Relaxed structures: PdAu3

Films of PdAu3 with (111) faces were cut to different thicknesses. Each has the bulk's composition, and bare surfaces. The in-plane lattice was held at the bulk's, and all atoms relaxed.

The (111) surface of PdAu3 (Pm-3m), 4.7 Å film, relaxed in PBEsol (Quantum ESPRESSO):
8
Lattice="5.6963 0 0 -2.8481 4.9331 0 0 0 15.3256" pbc="T T F"
Au 1.414 0.817 6.449
Au 4.282 0.817 6.449
Au 2.848 3.3 6.449
Pd 0 3.289 6.619
Pd 2.848 1.644 8.707
Au 0 1.633 8.877
Au -1.434 4.117 8.877
Au 1.434 4.117 8.877

The (111) surface of PdAu3 (Pm-3m), 7.0 Å film, relaxed in PBEsol (Quantum ESPRESSO):
12
Lattice="5.6963 0 0 -2.8481 4.9331 0 0 0 17.6513" pbc="T T F"
Au 1.43 0.826 6.489
Au 4.266 0.826 6.489
Pd 0 3.289 6.546
Au 2.848 3.282 6.489
Au 0 1.644 8.826
Pd 2.848 1.644 8.826
Au -1.424 4.111 8.826
Au 1.424 4.111 8.826
Pd 0 0 11.106
Au 2.848 0.007 11.162
Au 1.43 2.463 11.162
Au 4.266 2.463 11.162

The (111) surface of PdAu3 (Pm-3m), 9.3 Å film, relaxed in PBEsol (Quantum ESPRESSO):
16
Lattice="5.6963 0 0 -2.8481 4.9331 0 0 0 19.9769" pbc="T T F"
Au 1.432 0.827 6.495
Au 4.265 0.827 6.495
Au 2.848 3.28 6.495
Pd 0 3.289 6.561
Au 0 1.639 8.833
Pd 2.848 1.644 8.829
Au -1.429 4.114 8.833
Au 1.429 4.114 8.833
Pd 0 0 11.148
Au 2.848 0.005 11.144
Au 1.429 2.464 11.144
Au 4.267 2.464 11.144
Pd 0 3.289 13.416
Au 1.416 0.818 13.482
Au 4.28 0.818 13.482
Au 2.848 3.298 13.482
